Relaxed structures: GaAl5Sb6

In GaAl5Sb6, one Al atom in 15 (site 1 of 5) was replaced by Si, Zn or Sn. All runs used one cell of 36 atoms, in which the atoms and the lattice relaxed.

Si substituting for Al (site 1 of 5) in GaAl5Sb6 (P3m1), 1 in 15, relaxed in r2SCAN (VASP):
{"group": "P31m", "cell": {"a": 7.588, "c": 21.289}, "sites": [["Al", "2b", "1/3", "2/3", 0.0013], ["Al", "3c", 0, 0.3334, 0.6652], ["Al", "3c", 0, 0.3336, 0.1667], ["Al", "3c", 0, 0.666, 0.3341], ["Al", "3c", 0, 0.6682, 0.8329], ["Ga", "1a", 0, 0, 0.4988], ["Ga", "2b", "1/3", "2/3", 0.499], ["Sb", "1a", 0, 0, 0.1234], ["Sb", "1a", 0, 0, 0.6242], ["Sb", "2b", "1/3", "2/3", 0.126], ["Sb", "2b", "1/3", "2/3", 0.6242], ["Sb", "3c", 0, 0.332, 0.2921], ["Sb", "3c", 0, 0.3342, 0.7916], ["Sb", "3c", 0, 0.6663, 0.4595], ["Sb", "3c", 0, 0.6665, 0.9592], ["Si", "1a", 0, 0, 0.9987]]}

Si substituting for Al (site 1 of 5) in GaAl5Sb6 (P3m1), 1 in 15, relaxed in LDA (VASP):
{"group": "P31m", "cell": {"a": 7.514, "c": 21.092}, "sites": [["Al", "2b", "1/3", "2/3", 0.0014], ["Al", "3c", 0, 0.3334, 0.6649], ["Al", "3c", 0, 0.3334, 0.1669], ["Al", "3c", 0, 0.6657, 0.3344], ["Al", "3c", 0, 0.6684, 0.8327], ["Ga", "1a", 0, 0, 0.4987], ["Ga", "2b", "1/3", "2/3", 0.499], ["Sb", "1a", 0, 0, 0.1233], ["Sb", "1a", 0, 0, 0.6237], ["Sb", "2b", "1/3", "2/3", 0.1262], ["Sb", "2b", "1/3", "2/3", 0.6238], ["Sb", "3c", 0, 0.3317, 0.2924], ["Sb", "3c", 0, 0.3345, 0.7913], ["Sb", "3c", 0, 0.6662, 0.46], ["Sb", "3c", 0, 0.6673, 0.9591], ["Si", "1a", 0, 0, 0.9988]]}

Zn substituting for Al (site 1 of 5) in GaAl5Sb6 (P3m1), 1 in 15, relaxed in r2SCAN (VASP):
{"group": "P31m", "cell": {"a": 7.559, "c": 21.335}, "sites": [["Al", "2b", "1/3", "2/3", 0.9983], ["Al", "3c", 0, 0.3311, 0.1658], ["Al", "3c", 0, 0.3333, 0.6664], ["Al", "3c", 0, 0.6658, 0.8345], ["Al", "3c", 0, 0.667, 0.3333], ["Ga", "1a", 0, 0, 0.5001], ["Ga", "2b", "1/3", "2/3", 0.5001], ["Sb", "1a", 0, 0, 0.1237], ["Sb", "1a", 0, 0, 0.6247], ["Sb", "2b", "1/3", "2/3", 0.1245], ["Sb", "2b", "1/3", "2/3", 0.6247], ["Sb", "3c", 0, 0.3326, 0.7918], ["Sb", "3c", 0, 0.3337, 0.2919], ["Sb", "3c", 0, 0.6667, 0.459], ["Sb", "3c", 0, 0.6711, 0.9592], ["Zn", "1a", 0, 0, 0.0001]]}

Zn substituting for Al (site 1 of 5) in GaAl5Sb6 (P3m1), 1 in 15, relaxed in LDA (VASP):
{"group": "P31m", "cell": {"a": 7.486, "c": 21.12}, "sites": [["Al", "2b", "1/3", "2/3", 0.9982], ["Al", "3c", 0, 0.3305, 0.1657], ["Al", "3c", 0, 0.3333, 0.6663], ["Al", "3c", 0, 0.6657, 0.8347], ["Al", "3c", 0, 0.6669, 0.3336], ["Ga", "1a", 0, 0, 0.5001], ["Ga", "2b", "1/3", "2/3", 0.5001], ["Sb", "1a", 0, 0, 0.1225], ["Sb", "1a", 0, 0, 0.6243], ["Sb", "2b", "1/3", "2/3", 0.1245], ["Sb", "2b", "1/3", "2/3", 0.6244], ["Sb", "3c", 0, 0.3326, 0.7918], ["Sb", "3c", 0, 0.3336, 0.2919], ["Sb", "3c", 0, 0.6667, 0.4594], ["Sb", "3c", 0, 0.6731, 0.9596], ["Zn", "1a", 0, 0, 0.9996]]}

Sn substituting for Al (site 1 of 5) in GaAl5Sb6 (P3m1), 1 in 15, relaxed in r2SCAN (VASP):
{"group": "P31m", "cell": {"a": 7.622, "c": 21.41}, "sites": [["Al", "2b", "1/3", "2/3", 0.0016], ["Al", "3c", 0, 0.3324, 0.6639], ["Al", "3c", 0, 0.3367, 0.1693], ["Al", "3c", 0, 0.6643, 0.8302], ["Al", "3c", 0, 0.6671, 0.3354], ["Ga", "1a", 0, 0, 0.4987], ["Ga", "2b", "1/3", "2/3", 0.4991], ["Sb", "1a", 0, 0, 0.1329], ["Sb", "1a", 0, 0, 0.6231], ["Sb", "2b", "1/3", "2/3", 0.1265], ["Sb", "2b", "1/3", "2/3", 0.6239], ["Sb", "3c", 0, 0.3316, 0.7896], ["Sb", "3c", 0, 0.334, 0.2941], ["Sb", "3c", 0, 0.6437, 0.9554], ["Sb", "3c", 0, 0.6667, 0.4602], ["Sn", "1a", 0, 0, 0.9988]]}

Sn substituting for Al (site 1 of 5) in GaAl5Sb6 (P3m1), 1 in 15, relaxed in LDA (VASP):
{"group": "P31m", "cell": {"a": 7.547, "c": 21.207}, "sites": [["Al", "2b", "1/3", "2/3", 0.0019], ["Al", "3c", 0, 0.3324, 0.6636], ["Al", "3c", 0, 0.3368, 0.1695], ["Al", "3c", 0, 0.6646, 0.83], ["Al", "3c", 0, 0.6669, 0.3357], ["Ga", "1a", 0, 0, 0.4985], ["Ga", "2b", "1/3", "2/3", 0.4991], ["Sb", "1a", 0, 0, 0.1329], ["Sb", "1a", 0, 0, 0.6226], ["Sb", "2b", "1/3", "2/3", 0.1267], ["Sb", "2b", "1/3", "2/3", 0.6234], ["Sb", "3c", 0, 0.3318, 0.7894], ["Sb", "3c", 0, 0.3337, 0.2943], ["Sb", "3c", 0, 0.6449, 0.9553], ["Sb", "3c", 0, 0.6666, 0.4606], ["Sn", "1a", 0, 0, 0.999]]}
